Trigonal NbV2B6 from first principles

This crystal was built from NbB2 (P6/mmm) by replacing 66.7% of the Nb by V in an ordered pattern.

VASP relaxed the cell in PBEsol, with PBE PAW potentials (B, V_sv, Nb_sv), a 520 eV cutoff, Gaussian smearing of 0.1 eV. A copy was also relaxed with the machine-learned potential PET-OMAD-S.

Computing times, on virtual CPUs of a shared server
Method | k-points | One run
PBEsol (VASP) | 8×8×8 | not given
MS2 (GPAW) | 8×8×8 | 5 min on 2 CPUs
PET-OMAD-S | n/a | under 1 s on 1 CPU
One run is the wall time to compute the 9-atom cell from scratch, at fixed geometry with those k-points, plus any analysis of its bands, orbitals and charges, which differs between methods.

The thermal expansion is from quasi-harmonic theory to first order, for the perfect crystal. Against 85 measured crystals, PBEsol's mean coefficient was typically 8% off in insulators and 12% in metals, mostly too low, and one time in ten a quarter off or more. The phonons were computed in supercells, with k-meshes of their own and a smearing of 0.3 eV. The learned potential's expansion is only a rough guide: typically 10% off PBEsol's, and at times a third or more. A metal's electrons add a small part, which the learned potential leaves out. The heat capacity is that of harmonic phonons and any free electrons at the static lattice, with the work of expansion. Against 97 measured crystals, PBEsol's heat capacity was typically 1.5% off, and one time in ten 5% or more.

Formation energy (eV/atom): PBEsol gives −0.761, PET-OMAD-S gives −0.758
Volume per atom (Å³): PBEsol gives 8.22, PET-OMAD-S gives 8.21
Mean linear thermal expansion coefficient at 300 K (10⁻⁶/K): PBEsol gives 5.66, PET-OMAD-S gives 5.73
Heat capacity at constant pressure at 300 K (J/(K·mol of atoms)): PBEsol gives 15.8, PET-OMAD-S gives 15.8

It has no band gap in PBEsol, and the states at the Fermi level are mainly V d.

At 0 K, PBEsol finds no imaginary vibration at the zone centre. Its PBEsol energy of mixing from NbB2 and VB2 in the P6/mmm structure is +35 meV/atom.

The crystal is trigonal (R-3m). Its primitive cell in extended XYZ format, in Å:
9
Lattice="3.0254 0 3.1109 -1.5127 2.6201 3.1109 -1.5127 -2.6201 3.1109" pbc="T T T"
B -1.513 -0.889 4.666
B -0.014 1.755 4.666
B 1.526 -0.865 4.666
B -0.014 -1.755 4.666
B 1.526 0.865 4.666
B -1.513 0.889 4.666
V 0 0 9.316
V 0 0 3.127
Nb 0 0 6.222